Relaxed structures: HfZrS2Se2

In HfZrS2Se2, a fraction x of the Se atoms was replaced by Te. Every composition used one cell of 12 atoms with 4 of these sites, and the atoms and the lattice relaxed.

HfZrS2Se2 (C2), relaxed in PBEsol (VASP):
{"group": "C2", "cell": {"a": 8.195, "b": 10.696, "c": 8.219, "beta": 90.11}, "sites": [["Hf", "2a", 0, 0.0032, 0], ["Hf", "2b", 0, 0.5049, 0.5], ["S", "4c", 0.0042, 0.3804, 0.2605], ["S", "4c", 0.2434, 0.6269, 0.5043], ["Se", "4c", 0.0079, 0.8797, 0.259], ["Se", "4c", 0.2448, 0.6307, 0.0076], ["Zr", "4c", 0.2467, 0.2541, 0.2556]]}

HfZrS2Se2 (C2), relaxed in LDA (SIESTA):
{"group": "C2", "cell": {"a": 7.675, "b": 10.815, "c": 7.723, "beta": 90.02}, "sites": [["Hf", "2a", 0, 0, 0], ["Hf", "2b", 0, 0.5085, 0.5], ["S", "4c", 0.0138, 0.3847, 0.7514], ["S", "4c", 0.2405, 0.127, 0.5111], ["Se", "4c", 0.0156, 0.8762, 0.2705], ["Se", "4c", 0.2349, 0.6299, 0.0174], ["Zr", "4c", 0.2376, 0.2538, 0.2583]]}

Hf2Zr2S4TeSe3 (P1), relaxed in LDA (SIESTA):
12
Lattice="3.8024 -5.3441 0.0536 3.8969 5.4171 0.0395 0.105 -0.0092 7.9143" pbc="T T T"
Hf 0.039 0.02 0.107
Se 5.677 1.447 0.201
Zr 5.672 -2.58 2.108
S 3.733 -1.178 2.08
Se 4.032 4.028 2.189
S 5.869 1.409 3.879
Hf 3.86 0.157 4.021
S 1.847 1.424 4.031
Te 3.822 4.063 5.745
Zr 2.245 -2.77 5.871
S 4.016 -1.159 5.975
Se 2.163 1.426 7.827
